Relaxed structures from a DFT study of Nb on Mg's site in MgO (Fm-3m)

They can include metastable forms and reference structures, such as a clean host or a free molecule. Learned potentials proposed many of the starting structures, and made any amorphous part.

A periodic cell (Mg38NbO39, charge -1), relaxed in HSE06:
78
Lattice="-6.306 4.204 6.306 -6.306 -6.306 4.204 6.306 4.204 6.306" pbc="T T T"
O -2.112 -2.106 2.097
Mg -2.089 -0.002 2.105
O 0 -0.016 2.294
Mg -4.217 -4.202 4.197
O -4.191 -2.085 4.195
Mg -2.104 -2.101 4.19
Mg -4.203 0.006 4.206
O -2.113 0.004 4.22
Mg 0.001 0.009 4.246
O -4.202 2.101 4.193
Mg -2.098 2.103 4.206
O 0.001 2.119 4.218
Mg 2.1 2.103 4.203
Mg -6.305 -4.243 6.261
O -4.204 -4.203 6.303
O -6.305 -2.098 6.31
Mg -4.203 -2.109 6.296
O -2.114 -2.11 6.282
Mg -6.305 -0.049 6.311
O -4.19 -0.018 6.307
Mg -2.103 -0.004 6.311
O 0.001 0.011 6.294
O -6.307 1.899 6.324
Mg -4.219 2.098 6.3
O -2.097 2.095 6.307
Mg 0.001 2.097 6.311
O 2.098 2.094 6.305
O 0.001 4.202 6.302
O 4.073 4.2 6.302
O -8.401 -2.103 8.394
Mg -6.304 -2.112 8.397
O -4.208 -2.103 8.394
Mg -2.089 -2.107 8.397
Mg -8.402 -0.001 8.404
O -6.304 -0.022 8.424
Mg -4.205 0 8.404
O -2.107 -0.002 8.406
Mg 0.004 -0.028 8.428
Mg -6.307 2.126 8.379
O -4.195 2.101 8.401
Mg -2.099 2.099 8.403
O 0 2.119 8.383
Mg 2.099 2.1 8.403
Mg -4.216 4.205 8.41
O -2.096 4.202 8.413
Mg 0.001 4.21 8.41
O 2.097 4.202 8.413
O -10.377 -2.103 10.504
Mg -8.381 -2.103 10.505
Mg -4.229 -2.104 10.505
O -8.402 0.004 10.502
Mg -6.305 0.001 10.497
O -4.207 0.003 10.501
Mg -2.085 -0.001 10.507
O 0.003 0.198 10.484
O -6.305 2.087 10.513
Mg -4.2 2.102 10.496
O -2.113 2.117 10.5
Mg 0.001 2.147 10.496
O -4.19 4.207 10.525
Mg -2.101 4.208 10.511
O 0.001 4.196 10.497
O -2.101 6.302 10.503
Mg 0.001 6.341 10.546
Mg -8.404 -0.005 12.604
O -6.305 -0.021 12.589
Mg -4.206 -0.005 12.601
O -2.101 -0.003 12.613
Mg -6.305 2.09 12.561
O -4.19 2.093 12.588
Mg -2.1 2.092 12.601
Mg -4.2 4.199 12.617
O -2.113 4.184 12.612
Mg -2.087 6.3 12.61
Nb 0.001 8.405 12.609
O -6.304 2.116 14.514
Mg -4.214 2.1 14.702
O -4.192 4.204 14.709

A periodic cell (Mg38NbO39, charge -3), relaxed in HSE06:
78
Lattice="-6.306 4.204 6.306 -6.306 -6.306 4.204 6.306 4.204 6.306" pbc="T T T"
Mg -2.006 0.001 1.993
O -2.132 -2.122 2.116
O 0.096 -0.096 2.361
Mg -4.315 -4.312 4.193
O -4.218 -2.09 4.187
Mg -2.135 -2.109 4.183
Mg -4.197 0.008 4.193
O -2.111 -0.002 4.201
O -4.192 2.08 4.182
Mg -2.109 2.097 4.192
O -0.009 2.112 4.202
Mg 2.093 2.102 4.203
Mg 0.001 0.003 4.256
Mg -6.313 -4.311 6.191
O -4.194 -4.192 6.315
O -6.321 -2.11 6.293
Mg -4.216 -2.126 6.279
O -2.143 -2.113 6.255
Mg -6.301 -0.066 6.322
O -4.179 -0.044 6.295
Mg -2.11 -0.014 6.302
O 0.003 0.028 6.276
Mg -4.226 2.114 6.309
O -2.069 2.065 6.294
Mg -0.001 2.093 6.301
O 2.083 2.102 6.301
Mg -2.047 4.19 6.311
Nb 6.29 4.201 6.302
O -6.225 1.835 6.41
O -3.946 4.114 6.399
O -8.404 -2.108 8.4
Mg -6.322 -2.127 8.375
O -4.26 -2.107 8.363
Mg -2.105 -2.101 8.411
Mg -8.42 -0.009 8.407
O -6.318 -0.049 8.445
Mg -4.214 -0.007 8.403
O -2.137 0.024 8.376
Mg -0.011 -0.015 8.409
Mg -6.31 2.114 8.397
O -4.183 2.074 8.43
Mg -2.108 2.104 8.404
O -0.005 2.148 8.362
Mg 2.098 2.108 8.4
Mg -4.216 4.2 8.397
O -2.063 4.204 8.444
Mg 0 4.226 8.432
O 2.082 4.206 8.407
O -2.381 -2.014 10.405
O -0.094 0.262 10.395
O -6.316 -2.104 10.506
Mg -4.278 -2.092 10.496
O -8.406 -0.004 10.507
Mg -6.321 0.005 10.506
O -4.254 0.034 10.514
Mg -2.095 -0.016 10.499
O -6.325 2.07 10.532
Mg -4.211 2.112 10.505
O -2.141 2.142 10.512
Mg -0.02 2.164 10.486
Mg -2.105 4.225 10.529
O -0.001 4.207 10.514
O -2.127 6.291 10.491
O -4.178 4.211 10.553
Mg -0.007 6.407 10.616
Mg -8.414 -0.004 12.605
O -6.312 -0.013 12.606
Mg -4.213 0.001 12.615
O -2.13 0.019 12.626
Mg -6.322 2.095 12.552
O -4.21 2.101 12.605
Mg -2.125 2.091 12.614
Mg -4.186 4.207 12.624
O -2.103 4.188 12.62
Mg -2.007 6.412 12.614
O -6.414 2.194 14.448
O -4.19 4.22 14.692
Mg -4.315 2.097 14.812

A periodic cell (Mg38NbO39, charge -1, atomic moments summing to 2.8 μB), relaxed in HSE06:
78
Lattice="-6.306 4.204 6.306 -6.306 -6.306 4.204 6.306 4.204 6.306" pbc="T T T"
O -2.101 -2.103 2.097
Mg -2.118 -0.001 2.113
O 0.001 -0.001 2.213
Mg -4.185 -4.191 4.198
O -4.196 -2.096 4.196
Mg -2.101 -2.099 4.199
Mg -4.202 -0.002 4.204
O -2.108 0.001 4.209
Mg 0.002 0.003 4.229
O -4.204 2.101 4.2
Mg -2.099 2.1 4.203
O 0 2.11 4.21
Mg 2.098 2.1 4.204
Mg -6.304 -4.193 6.319
O -4.202 -4.207 6.301
O -6.306 -2.101 6.305
Mg -4.204 -2.104 6.296
O -2.11 -2.107 6.292
Mg -6.305 -0.031 6.306
O -4.197 -0.01 6.304
Mg -2.102 -0.006 6.302
O 0.001 0.003 6.298
O -6.305 1.988 6.301
Mg -4.186 2.086 6.303
O -2.09 2.092 6.304
Mg 0.001 2.099 6.303
O 2.092 2.091 6.304
Mg 2.073 4.202 6.301
O -8.395 -2.106 8.395
Mg -6.304 -2.104 8.403
O -4.213 -2.106 8.394
Mg -2.118 -2.105 8.388
Mg -8.404 -0.006 8.404
O -6.305 -0.011 8.412
Mg -4.206 -0.005 8.403
O -2.101 -0.003 8.404
Mg 0.001 0.013 8.39
Mg -6.305 2.086 8.417
O -4.202 2.101 8.403
Mg -2.098 2.103 8.403
O 0.001 2.11 8.396
Mg 2.1 2.104 8.403
Mg -4.186 4.203 8.419
O -2.091 4.204 8.412
Mg 0.001 4.203 8.405
O 2.091 4.205 8.412
O -10.394 -2.104 10.506
Mg -8.377 -2.103 10.506
O -6.305 -2.104 10.506
O -2.216 -2.104 10.505
O -8.396 0.007 10.503
Mg -6.305 -0.001 10.505
O -4.214 0.006 10.503
Mg -2.118 0.013 10.505
O 0.002 0.111 10.506
O -6.305 2.096 10.508
Mg -4.203 2.104 10.505
O -2.108 2.108 10.503
Mg 0.001 2.129 10.502
O -4.194 4.205 10.515
Mg -2.099 4.202 10.511
O 0.002 4.199 10.502
O -2.102 6.305 10.507
Mg 0 6.291 10.489
Mg -8.402 -0.002 12.604
O -6.304 -0.011 12.598
Mg -4.205 -0.002 12.604
O -2.1 -0.002 12.607
Mg -6.306 2.095 12.577
O -4.196 2.097 12.598
Mg -2.102 2.1 12.603
Mg -4.203 4.197 12.608
O -2.108 4.194 12.611
Mg -2.119 6.289 12.609
Nb 0.001 8.406 12.608
O -6.304 2.099 14.594
Mg -4.186 2.099 14.694
O -4.203 4.202 14.71

A periodic cell (Mg38NbO39, charge -3, atomic moments summing to 1.5 μB), relaxed in HSE06:
78
Lattice="-6.306 4.204 6.306 -6.306 -6.306 4.204 6.306 4.204 6.306" pbc="T T T"
O -2.107 -2.107 2.1
Mg -2.099 0 2.077
O 0.016 -0.005 2.243
Mg -4.228 -4.233 4.198
O -4.187 -2.084 4.196
Mg -2.104 -2.101 4.193
Mg -4.197 0.005 4.206
O -2.104 0.001 4.207
Mg 0.003 0.001 4.229
O -4.197 2.097 4.196
Mg -2.1 2.099 4.202
O 0 2.11 4.207
Mg 2.1 2.099 4.203
Mg -6.304 -4.21 6.28
O -4.195 -4.201 6.307
O -6.306 -2.097 6.308
Mg -4.2 -2.111 6.291
O -2.109 -2.106 6.29
Mg -6.304 -0.049 6.311
O -4.188 -0.02 6.304
Mg -2.105 -0.003 6.307
O 0.001 0.002 6.298
O -6.308 1.896 6.31
Mg -4.229 2.129 6.302
O -2.08 2.083 6.301
Mg 0.002 2.09 6.305
O 2.083 2.084 6.302
O -3.993 4.205 6.316
Mg -2.048 4.201 6.303
O 0.001 4.202 6.302
O -8.389 -2.106 8.391
Mg -6.305 -2.11 8.394
O -4.225 -2.106 8.385
Mg -2.112 -2.106 8.411
Mg -8.406 -0.004 8.404
O -6.305 -0.021 8.421
Mg -4.204 -0.002 8.404
O -2.106 0.002 8.4
Mg 0.002 -0.001 8.417
Mg -6.307 2.099 8.389
O -4.198 2.096 8.407
Mg -2.101 2.1 8.403
O 0.001 2.119 8.386
Mg 2.102 2.103 8.403
Mg -4.192 4.204 8.397
O -2.079 4.204 8.422
Mg 0.001 4.209 8.413
O 2.085 4.204 8.416
Mg -4.255 -2.103 10.504
O -2.31 -2.106 10.491
Nb -0.004 -2.102 10.504
O -8.387 0.014 10.505
Mg -6.306 0.008 10.502
O -4.223 0.015 10.506
Mg -2.075 -0.031 10.505
O 0.004 0.203 10.497
O -6.304 2.096 10.509
Mg -4.199 2.101 10.5
O -2.116 2.118 10.503
Mg 0.001 2.147 10.496
O -4.194 4.204 10.517
Mg -2.104 4.209 10.515
O 0.002 4.196 10.499
O -2.108 6.299 10.501
Mg 0.001 6.308 10.527
Mg -8.403 -0.001 12.605
O -6.303 -0.012 12.601
Mg -4.203 -0.001 12.605
O -2.106 0.002 12.612
Mg -6.306 2.096 12.578
O -4.199 2.097 12.6
Mg -2.107 2.094 12.601
Mg -4.199 4.199 12.614
O -2.116 4.183 12.611
Mg -2.076 6.332 12.609
O -6.321 2.103 14.564
Mg -4.205 2.098 14.73
O -4.197 4.205 14.707

A periodic cell (Mg38NbO39, charge +3), relaxed in DD-RSH-CAM:
78
Lattice="-6.306 4.204 6.306 -6.306 -6.306 4.204 6.306 4.204 6.306" pbc="T T T"
O 0.001 0.002 1.966
O -2.09 -2.087 2.082
Mg -2.177 0 2.168
Mg -4.127 -4.135 4.198
O -4.217 -2.105 4.199
Mg -2.099 -2.097 4.2
Mg -4.205 -0.002 4.206
O -2.087 -0.002 4.199
O -4.213 2.115 4.216
Mg -2.096 2.1 4.204
O 0.001 2.08 4.196
Mg 2.099 2.1 4.204
Mg 0.001 0.004 4.266
O -4.213 -4.221 6.285
O -6.305 -2.12 6.287
Mg -4.205 -2.104 6.294
O -2.088 -2.105 6.303
Mg -6.305 -0.068 6.308
O -4.216 -0.001 6.302
Mg -2.099 -0.009 6.302
O 0.001 -0.016 6.319
Mg -4.127 2.029 6.303
O -2.1 2.111 6.306
Mg 0.001 2.107 6.298
O 2.102 2.111 6.306
O -6.305 2.231 6.305
O -4.332 4.202 6.302
Mg -6.305 -4.14 6.373
Mg -2.177 -2.106 8.333
Mg 0.001 0.07 8.338
O -8.406 -2.109 8.414
Mg -6.305 -2.101 8.41
O -4.204 -2.108 8.414
Mg -8.403 -0.006 8.403
O -6.305 0.002 8.384
Mg -4.207 -0.006 8.403
O -2.09 -0.018 8.419
O -4.214 2.116 8.389
Mg -2.096 2.105 8.404
O 0.002 2.096 8.422
Mg 2.099 2.105 8.404
O -2.1 4.207 8.393
Mg 0.001 4.199 8.397
O 2.102 4.207 8.393
Mg -6.305 2.028 8.469
Mg -4.127 4.204 8.475
Mg 0.001 6.239 10.434
Mg -8.338 -2.104 10.506
O -6.305 -2.104 10.506
Mg -4.272 -2.104 10.506
O -1.972 -2.104 10.505
O 0.001 -0.133 10.503
O -8.406 -0.012 10.501
Mg -6.305 -0.008 10.509
O -4.204 -0.013 10.501
Mg -2.177 0.069 10.504
O -6.305 2.114 10.489
Mg -4.205 2.107 10.506
O -2.087 2.099 10.505
Mg 0.001 2.167 10.499
O -4.217 4.202 10.505
Mg -2.099 4.202 10.512
O 0.001 4.219 10.52
O -2.091 6.32 10.522
Mg -6.305 2.094 12.541
Mg -8.403 -0.002 12.603
O -6.305 0.017 12.611
Mg -4.207 -0.002 12.603
O -2.091 -0.017 12.591
O -4.216 2.1 12.608
Mg -2.099 2.1 12.601
Mg -4.205 4.195 12.608
O -2.088 4.203 12.608
Mg -2.177 6.234 12.609
Mg -4.127 2.098 14.639
O -4.213 4.186 14.725
O -6.305 2.097 14.84
Nb -6.305 2.101 16.81

A periodic cell (Mg38NbO39, charge +2, atomic moments summing to 0.9 μB), relaxed in DD-RSH-CAM:
78
Lattice="-6.306 4.204 6.306 -6.306 -6.306 4.204 6.306 4.204 6.306" pbc="T T T"
O -2.096 -2.09 2.084
O 0.001 0.004 2.071
Mg -2.15 0.003 2.168
Mg -4.154 -4.128 4.193
O -4.208 -2.094 4.192
Mg -2.096 -2.098 4.199
Mg -4.207 -0.003 4.199
O -2.095 0.003 4.202
Mg 0.001 0.006 4.234
O -4.207 2.111 4.207
Mg -2.097 2.106 4.2
O 0.001 2.1 4.195
Mg 2.1 2.106 4.201
Mg -6.305 -4.157 6.346
O -4.207 -4.212 6.286
O -6.304 -2.11 6.296
Mg -4.207 -2.098 6.293
O -2.096 -2.104 6.29
Mg -6.305 -0.037 6.302
O -4.207 -0.007 6.299
Mg -2.096 -0.003 6.293
O 0.001 0 6.306
Mg -4.154 2.028 6.3
O -6.304 2.125 6.3
O -2.109 2.115 6.3
Mg 0.001 2.109 6.292
O 2.112 2.115 6.299
Mg -2.149 -2.104 8.324
O -8.415 -2.104 8.412
Mg -6.304 -2.097 8.405
O -4.194 -2.103 8.412
Mg -8.403 -0.004 8.402
O -6.305 0 8.396
Mg -4.207 -0.004 8.402
O -2.096 -0.01 8.408
Mg 0.001 0.049 8.353
Mg -6.305 2.054 8.446
O -4.207 2.114 8.391
Mg -2.097 2.108 8.396
O 0.002 2.103 8.401
Mg 2.1 2.108 8.396
O -2.109 4.207 8.387
Mg 0.001 4.2 8.394
O 2.112 4.207 8.387
Mg -4.154 4.207 8.474
O -10.622 -2.101 10.502
Mg -8.354 -2.101 10.501
O -6.305 -2.101 10.502
Mg -4.255 -2.101 10.502
O -1.987 -2.101 10.501
O -8.415 -0.011 10.498
Mg -6.305 -0.005 10.506
O -4.194 -0.012 10.498
O 0.001 -0.021 10.5
Mg -2.15 0.076 10.499
O -6.305 2.103 10.493
Mg -4.207 2.106 10.505
O -2.095 2.11 10.499
Mg 0.001 2.141 10.496
O -4.208 4.207 10.508
Mg -2.096 4.201 10.505
O 0.001 4.214 10.503
O -2.096 6.316 10.512
Mg 0.002 6.261 10.453
Mg -8.403 -0.003 12.598
O -6.304 0.003 12.603
Mg -4.207 -0.003 12.598
O -2.097 -0.007 12.592
Mg -6.305 2.098 12.565
O -4.208 2.1 12.596
Mg -2.096 2.106 12.6
Mg -4.207 4.201 12.6
O -2.096 4.198 12.606
Mg -2.15 6.232 12.605
Mg -4.153 2.1 14.63
O -6.304 2.1 14.726
O -4.207 4.193 14.714
Nb -6.305 2.103 16.806

A periodic cell (Mg38NbO39, charge +1, atomic moments summing to 1.7 μB), relaxed in DD-RSH-CAM:
78
Lattice="-6.306 4.204 6.306 -6.306 -6.306 4.204 6.306 4.204 6.306" pbc="T T T"
O -2.099 -2.098 2.093
Mg -2.148 0 2.121
O 0.001 -0.002 2.101
Mg -4.155 -4.182 4.199
O -4.204 -2.104 4.2
Mg -2.1 -2.1 4.203
Mg -4.204 -0.005 4.204
O -2.099 -0.003 4.198
Mg 0.001 -0.001 4.221
O -4.205 2.105 4.206
Mg -2.096 2.098 4.202
O 0.001 2.095 4.195
Mg 2.098 2.098 4.202
Mg -6.306 -4.161 6.349
O -4.205 -4.211 6.296
O -6.304 -2.109 6.298
Mg -4.204 -2.101 6.297
O -2.1 -2.103 6.303
Mg -6.305 -0.024 6.302
O -4.203 -0.001 6.3
Mg -2.1 -0.006 6.298
O 0.001 -0.005 6.307
O -6.304 2.096 6.301
Mg -4.155 2.076 6.303
O -2.087 2.093 6.304
Mg 0.001 2.104 6.295
O 2.09 2.093 6.303
O -4.128 4.202 6.301
Nb 6.3 4.202 6.301
O -8.393 -2.106 8.396
Mg -6.304 -2.097 8.407
O -4.216 -2.106 8.396
Mg -2.148 -2.105 8.38
Mg -8.402 -0.004 8.402
O -6.305 0.002 8.398
Mg -4.208 -0.004 8.401
O -2.1 -0.008 8.408
Mg 0.001 0.045 8.358
Mg -6.305 2.053 8.449
O -4.205 2.106 8.399
Mg -2.096 2.103 8.405
O 0.001 2.096 8.408
Mg 2.098 2.103 8.405
Mg -4.155 4.203 8.428
O -2.088 4.204 8.411
Mg 0.001 4.196 8.4
O 2.09 4.205 8.412
Mg -8.379 -2.104 10.506
O -6.305 -2.104 10.506
Mg -4.231 -2.104 10.506
O -2.174 -2.104 10.505
O -8.393 0.006 10.504
Mg -6.304 -0.006 10.512
O -4.216 0.006 10.503
Mg -2.148 0.022 10.504
O 0.001 0.002 10.507
O -6.305 2.104 10.5
Mg -4.204 2.104 10.509
O -2.1 2.099 10.507
Mg 0.001 2.123 10.504
O -4.204 4.201 10.505
Mg -2.1 4.198 10.51
O 0.001 4.208 10.509
O -2.099 6.309 10.511
Mg 0.001 6.259 10.459
Mg -8.402 0 12.605
O -6.305 0.003 12.612
Mg -4.208 0 12.605
O -2.1 -0.006 12.601
Mg -6.305 2.099 12.586
O -4.204 2.101 12.608
Mg -2.1 2.104 12.603
Mg -4.204 4.198 12.604
O -2.1 4.203 12.607
Mg -2.148 6.281 12.609
O -6.305 2.101 14.706
Mg -4.155 2.099 14.685
O -4.205 4.196 14.715

A periodic cell (Mg38NbO39, atomic moments summing to 2.4 μB), relaxed in DD-RSH-CAM:
78
Lattice="-6.306 4.204 6.306 -6.306 -6.306 4.204 6.306 4.204 6.306" pbc="T T T"
O -2.103 -2.1 2.095
Mg -2.12 0 2.114
O 0.001 -0.002 2.204
Mg -4.183 -4.189 4.198
O -4.196 -2.096 4.197
Mg -2.101 -2.099 4.201
Mg -4.203 -0.003 4.204
O -2.108 0 4.208
Mg 0.001 0.002 4.223
O -4.201 2.102 4.203
Mg -2.096 2.1 4.203
O 0.001 2.111 4.204
Mg 2.098 2.1 4.203
Mg -6.305 -4.191 6.317
O -4.201 -4.208 6.299
O -6.305 -2.101 6.308
Mg -4.203 -2.103 6.297
O -2.109 -2.107 6.293
Mg -6.305 -0.025 6.306
O -4.195 -0.01 6.303
Mg -2.1 -0.006 6.3
O 0.001 0.005 6.299
O -6.305 1.994 6.301
Mg -4.184 2.083 6.303
O -2.091 2.091 6.304
Mg 0.001 2.1 6.299
O 2.093 2.091 6.304
O -4.095 4.202 6.302
O -8.396 -2.107 8.394
Mg -6.305 -2.102 8.404
O -4.213 -2.106 8.395
Mg -2.121 -2.105 8.387
Mg -8.402 -0.006 8.403
O -6.305 -0.006 8.414
Mg -4.208 -0.006 8.403
O -2.103 -0.005 8.405
Mg 0.001 0.014 8.389
Mg -6.305 2.084 8.419
O -4.202 2.103 8.402
Mg -2.096 2.104 8.404
O 0.001 2.105 8.392
Mg 2.098 2.104 8.403
Mg -4.184 4.204 8.42
O -2.091 4.205 8.413
Mg 0.001 4.2 8.403
O 2.093 4.205 8.413
Mg -8.384 -2.104 10.506
O -6.305 -2.104 10.506
Mg -4.226 -2.104 10.506
O -2.209 -2.104 10.505
O -8.397 0.007 10.503
Mg -6.305 -0.002 10.508
O -4.213 0.007 10.502
Mg -2.12 0.015 10.504
O 0.001 0.104 10.506
O -6.305 2.093 10.508
Mg -4.203 2.105 10.507
O -2.108 2.108 10.504
Mg 0.001 2.123 10.501
O -4.195 4.204 10.514
Mg -2.1 4.201 10.51
O 0.001 4.199 10.499
O -2.103 6.306 10.509
Mg 0.001 6.289 10.49
Mg -8.402 -0.002 12.604
O -6.305 -0.013 12.603
Mg -4.208 -0.002 12.604
O -2.103 -0.004 12.604
Mg -6.305 2.096 12.585
O -4.196 2.098 12.6
Mg -2.1 2.101 12.603
Mg -4.203 4.198 12.606
O -2.109 4.194 12.61
Mg -2.12 6.288 12.609
O -6.305 2.1 14.603
Mg -4.183 2.098 14.693
O -4.201 4.199 14.712
Nb -6.305 2.1 16.812

A periodic cell (Mg38NbO39, charge -1), relaxed in DD-RSH-CAM:
78
Lattice="-6.306 4.204 6.306 -6.306 -6.306 4.204 6.306 4.204 6.306" pbc="T T T"
O -2.113 -2.101 2.094
Mg -2.094 0 2.108
O 0 -0.004 2.294
Mg -4.213 -4.202 4.199
O -4.19 -2.085 4.196
Mg -2.102 -2.101 4.19
Mg -4.203 0.003 4.206
O -2.113 0.004 4.221
Mg 0.001 0.009 4.243
O -4.2 2.101 4.195
Mg -2.095 2.104 4.208
O 0.001 2.122 4.219
Mg 2.097 2.104 4.206
Mg -6.305 -4.238 6.266
O -4.201 -4.204 6.303
O -6.304 -2.094 6.315
Mg -4.203 -2.106 6.296
O -2.115 -2.11 6.281
Mg -6.305 -0.045 6.31
O -4.188 -0.018 6.305
Mg -2.102 -0.004 6.311
O 0.001 0.012 6.296
O -6.307 1.897 6.308
Mg -4.216 2.098 6.299
O -2.095 2.095 6.307
Mg 0.001 2.095 6.313
O 2.096 2.093 6.306
O 4.07 4.2 6.302
O -8.399 -2.103 8.393
Mg -6.305 -2.11 8.398
O -4.21 -2.102 8.393
Mg -2.093 -2.108 8.395
Mg -8.401 0 8.404
O -6.304 -0.016 8.425
Mg -4.206 0 8.405
O -2.109 -0.006 8.408
Mg 0.003 -0.034 8.434
Mg -6.307 2.132 8.373
O -4.195 2.104 8.399
Mg -2.097 2.099 8.402
O 0 2.114 8.382
Mg 2.098 2.099 8.402
Mg -4.212 4.207 8.412
O -2.094 4.201 8.414
Mg 0.001 4.208 8.409
O 2.096 4.202 8.414
O -10.374 -2.103 10.504
Mg -8.384 -2.103 10.506
O -6.305 -2.104 10.506
Mg -4.226 -2.104 10.505
O -8.4 0.005 10.501
Mg -6.305 0.003 10.495
O -4.209 0.004 10.5
Mg -2.087 -0.001 10.508
O 0.004 0.2 10.5
O -6.305 2.087 10.512
Mg -4.201 2.102 10.496
O -2.114 2.117 10.501
Mg 0.001 2.143 10.498
O -4.19 4.207 10.527
Mg -2.101 4.204 10.511
O 0 4.192 10.492
O -2.104 6.302 10.504
Mg 0.001 6.337 10.541
Mg -8.401 -0.006 12.601
O -6.304 -0.024 12.589
Mg -4.209 -0.006 12.599
O -2.104 -0.003 12.612
Mg -6.305 2.089 12.564
O -4.191 2.093 12.586
Mg -2.101 2.096 12.601
Mg -4.202 4.199 12.617
O -2.115 4.184 12.611
Mg -2.09 6.299 12.608
Nb 0.001 8.405 12.608
O -6.304 2.104 14.514
Mg -4.209 2.098 14.699
O -4.191 4.2 14.712

A periodic cell (Mg38NbO39, charge -3), relaxed in DD-RSH-CAM:
78
Lattice="-6.306 4.204 6.306 -6.306 -6.306 4.204 6.306 4.204 6.306" pbc="T T T"
Mg -2.004 0.002 1.99
O -2.134 -2.119 2.114
O 0.101 -0.105 2.369
Mg -4.317 -4.317 4.193
O -4.217 -2.086 4.186
Mg -2.135 -2.107 4.184
Mg -4.197 0.009 4.194
O -2.111 -0.003 4.206
O -4.189 2.082 4.183
Mg -2.106 2.096 4.193
O -0.009 2.113 4.203
Mg 2.093 2.102 4.203
Mg 0.002 0.003 4.257
Mg -6.311 -4.315 6.189
O -4.191 -4.194 6.313
O -6.319 -2.107 6.295
Mg -4.216 -2.125 6.277
O -2.145 -2.113 6.254
Mg -6.301 -0.066 6.322
O -4.178 -0.045 6.294
Mg -2.113 -0.013 6.302
O 0.002 0.033 6.274
Mg -4.227 2.116 6.311
O -2.065 2.064 6.296
Mg -0.003 2.093 6.301
O 2.078 2.1 6.302
Mg -2.048 4.19 6.31
Nb 6.284 4.198 6.304
O -6.221 1.827 6.415
O -3.939 4.109 6.404
O -8.397 -2.11 8.397
Mg -6.321 -2.128 8.373
O -4.264 -2.108 8.359
Mg -2.104 -2.097 8.414
O -6.317 -0.052 8.448
Mg -8.417 -0.011 8.407
Mg -4.213 -0.007 8.402
O -2.139 0.024 8.376
Mg -0.013 -0.013 8.409
Mg -6.308 2.113 8.396
O -4.181 2.075 8.431
Mg -2.109 2.105 8.405
Mg 2.095 2.11 8.4
O -0.008 2.151 8.358
Mg -4.218 4.197 8.395
O -2.059 4.205 8.447
Mg -0.002 4.226 8.433
O 2.075 4.209 8.41
O -2.392 -2.009 10.402
O -0.098 0.267 10.391
O -6.317 -2.104 10.506
Mg -4.282 -2.091 10.497
O -8.4 -0.002 10.506
Mg -6.321 0.007 10.505
O -4.259 0.037 10.511
Mg -2.095 -0.019 10.495
O -6.323 2.067 10.534
Mg -4.207 2.111 10.505
O -2.141 2.142 10.513
Mg -0.02 2.162 10.485
Mg -2.106 4.223 10.531
O -0.002 4.204 10.51
O -2.126 6.293 10.495
O -4.175 4.211 10.556
Mg -0.006 6.411 10.619
Mg -8.413 -0.004 12.605
O -6.313 -0.015 12.604
Mg -4.214 0.002 12.613
O -2.131 0.017 12.623
Mg -6.322 2.096 12.551
O -4.209 2.101 12.602
Mg -2.124 2.089 12.613
Mg -4.185 4.206 12.623
O -2.103 4.183 12.621
Mg -2.004 6.417 12.615
O -6.418 2.203 14.441
O -4.187 4.218 14.693
Mg -4.317 2.098 14.815

A periodic cell (Mg38NbO39, charge -1, atomic moments summing to 2.9 μB), relaxed in DD-RSH-CAM:
78
Lattice="-6.306 4.204 6.306 -6.306 -6.306 4.204 6.306 4.204 6.306" pbc="T T T"
O -2.103 -2.102 2.096
Mg -2.122 0 2.116
O 0 -0.001 2.209
Mg -4.181 -4.188 4.198
O -4.197 -2.094 4.198
Mg -2.101 -2.1 4.199
Mg -4.202 -0.002 4.203
O -2.107 -0.001 4.21
Mg 0.002 0.002 4.226
O -4.202 2.101 4.201
Mg -2.098 2.099 4.204
O 0 2.111 4.207
Mg 2.097 2.1 4.204
Mg -6.304 -4.19 6.32
O -4.199 -4.208 6.299
O -6.306 -2.1 6.308
Mg -4.204 -2.104 6.297
O -2.11 -2.106 6.29
Mg -6.305 -0.027 6.305
O -4.197 -0.013 6.302
Mg -2.102 -0.006 6.301
O 0.001 0.005 6.298
O -6.306 1.991 6.302
Mg -4.182 2.082 6.303
O -2.088 2.093 6.305
Mg 0.001 2.1 6.301
O 2.089 2.092 6.304
O -4.086 4.201 6.302
Mg 2.074 4.202 6.301
O -8.393 -2.107 8.395
Mg -6.304 -2.103 8.404
O -4.216 -2.106 8.395
Mg -2.122 -2.105 8.384
Mg -8.403 -0.006 8.403
O -6.305 -0.008 8.413
Mg -4.208 -0.005 8.402
O -2.103 -0.004 8.404
Mg 0.001 0.015 8.387
Mg -6.305 2.084 8.421
O -4.201 2.102 8.403
Mg -2.096 2.104 8.405
O 0.001 2.107 8.394
Mg 2.099 2.104 8.404
Mg -4.182 4.203 8.423
O -2.089 4.204 8.412
Mg 0.001 4.201 8.404
O 2.089 4.205 8.412
Mg -8.378 -2.103 10.506
O -6.305 -2.104 10.506
O -2.218 -2.103 10.505
O -8.393 0.007 10.503
Mg -6.304 -0.002 10.506
O -4.216 0.006 10.502
Mg -2.122 0.016 10.504
O 0.002 0.107 10.506
O -6.305 2.093 10.509
Mg -4.202 2.104 10.506
O -2.107 2.111 10.505
Mg 0.001 2.126 10.502
O -4.194 4.203 10.517
Mg -2.1 4.202 10.51
O 0.002 4.199 10.499
O -2.104 6.306 10.508
Mg 0 6.288 10.488
Mg -8.401 -0.002 12.604
O -6.303 -0.013 12.6
Mg -4.206 -0.001 12.604
O -2.102 -0.002 12.606
Mg -6.306 2.096 12.581
O -4.197 2.099 12.597
Mg -2.102 2.1 12.603
Mg -4.203 4.198 12.608
O -2.108 4.192 12.609
Mg -2.123 6.286 12.609
Nb 0.001 8.406 12.609
O -6.304 2.099 14.598
Mg -4.181 2.099 14.691
O -4.201 4.2 14.711
